Relaxed structures: TaWSe2Te2

Biaxial strain was applied to TaWSe2Te2 in the (0001) plane. Positive strain is tensile. The atoms and the rest of the lattice relaxed, so that the only stress is the imposed one.

TaWSe2Te2 (P3m1), +1% biaxial strain in the (0001) plane, relaxed in rev-vdW-DF2 (VASP):
{"group": "P3m1", "cell": {"a": 3.522, "c": 13.484}, "sites": [["Se", "1a", 0, 0, 0.6165], ["Se", "1c", "2/3", "1/3", 0.3867], ["Ta", "1a", 0, 0, 0.2668], ["Te", "1a", 0, 0, 0.8712], ["Te", "1c", "2/3", "1/3", 0.1242], ["W", "1c", "2/3", "1/3", 0.7346]]}

TaWSe2Te2 (P3m1), +2% biaxial strain in the (0001) plane, relaxed in rev-vdW-DF2 (VASP):
{"group": "P3m1", "cell": {"a": 3.557, "c": 13.424}, "sites": [["Se", "1a", 0, 0, 0.6171], ["Se", "1c", "2/3", "1/3", 0.3861], ["Ta", "1a", 0, 0, 0.2667], ["Te", "1a", 0, 0, 0.8711], ["Te", "1c", "2/3", "1/3", 0.1243], ["W", "1c", "2/3", "1/3", 0.7347]]}

TaWSe2Te2 (P3m1), +3% biaxial strain in the (0001) plane, relaxed in rev-vdW-DF2 (VASP):
{"group": "P3m1", "cell": {"a": 3.592, "c": 13.366}, "sites": [["Se", "1a", 0, 0, 0.6176], ["Se", "1c", "2/3", "1/3", 0.3855], ["Ta", "1a", 0, 0, 0.2666], ["Te", "1a", 0, 0, 0.8708], ["Te", "1c", "2/3", "1/3", 0.1246], ["W", "1c", "2/3", "1/3", 0.7348]]}

TaWSe2Te2 (P3m1), +3% biaxial strain in the (0001) plane, other dimensions held, relaxed in rev-vdW-DF2 (VASP):
{"group": "P3m1", "cell": {"a": 3.592, "c": 13.544}, "sites": [["Se", "1a", 0, 0, 0.6189], ["Se", "1c", "2/3", "1/3", 0.3842], ["Ta", "1a", 0, 0, 0.2668], ["Te", "1a", 0, 0, 0.869], ["Te", "1c", "2/3", "1/3", 0.1264], ["W", "1c", "2/3", "1/3", 0.7347]]}
